Computed properties of Pd3PtAg2Ga2 (I4mm)

Pd3PtAg2Ga2 was built from Pt2AgGa (P4/mmm) by replacing 75% of the Pt by Pd in an ordered pattern.

How was it computed?
r2SCAN: meta-GGA DFT, gave the structure
PBEsol: plane-wave DFT, relaxed for itself
SevenNet-l3i5: machine-learned potential, relaxed for itself

Computing times, on virtual CPUs of a shared AMD EPYC server
Method | k-points | One run
r2SCAN | 9×9×9 | 2.8 min on 1 CPU
PBEsol | 9×9×9 | 92 s on 1 CPU
r2SCAN+SOC | 9×9×9 | 3.7 min on 2 CPUs
SevenNet-l3i5 | n/a | under 1 s on 1 CPU
One run is the wall time to compute the 8-atom cell from scratch, at fixed geometry with those k-points, plus any analysis of its bands, orbitals and charges, which differs between methods.

The density of states is a broadened average over interpolated bands, and can be 20% or more from the value at the Fermi level itself.

Where are the atoms?
Tetragonal, I4mm (No. 107), with a = 4.135 Å, c = 14.265 Å
Ga 4b (0, 1/2, 0.2497)
Ag 4b (0, 1/2, 0.0005)
Pd 2a (0, 0, 0.1413), 2a (0, 0, 0.6399), 2a (0, 0, 0.3608)
Pt 2a (0, 0, 0.8576)

What does the calculation predict?
Property | Method and value
Formation energy (eV/atom) | r2SCAN gives −0.457, PBEsol gives −0.449, SevenNet-l3i5 gives −0.451
Volume per atom (Å³) | r2SCAN gives 15.25, PBEsol gives 14.90, SevenNet-l3i5 gives 15.91
Bulk modulus (GPa) | PBEsol gives 166, SevenNet-l3i5 gives 141
Density of states within 0.4 eV of E_F (states/eV per atom) | r2SCAN gives 0.27, PBEsol gives 0.28
Shear modulus (GPa) | PBEsol gives 55, SevenNet-l3i5 gives 30
Debye temperature from elasticity (K) | PBEsol gives 289, SevenNet-l3i5 gives 217

It has no band gap in r2SCAN.

What is known of its stability?
At 0 K, r2SCAN finds no imaginary vibration at the zone centre. Its r2SCAN energy of mixing from Pt2AgGa and Pd2AgGa in the P4/mmm structure is −6 meV/atom.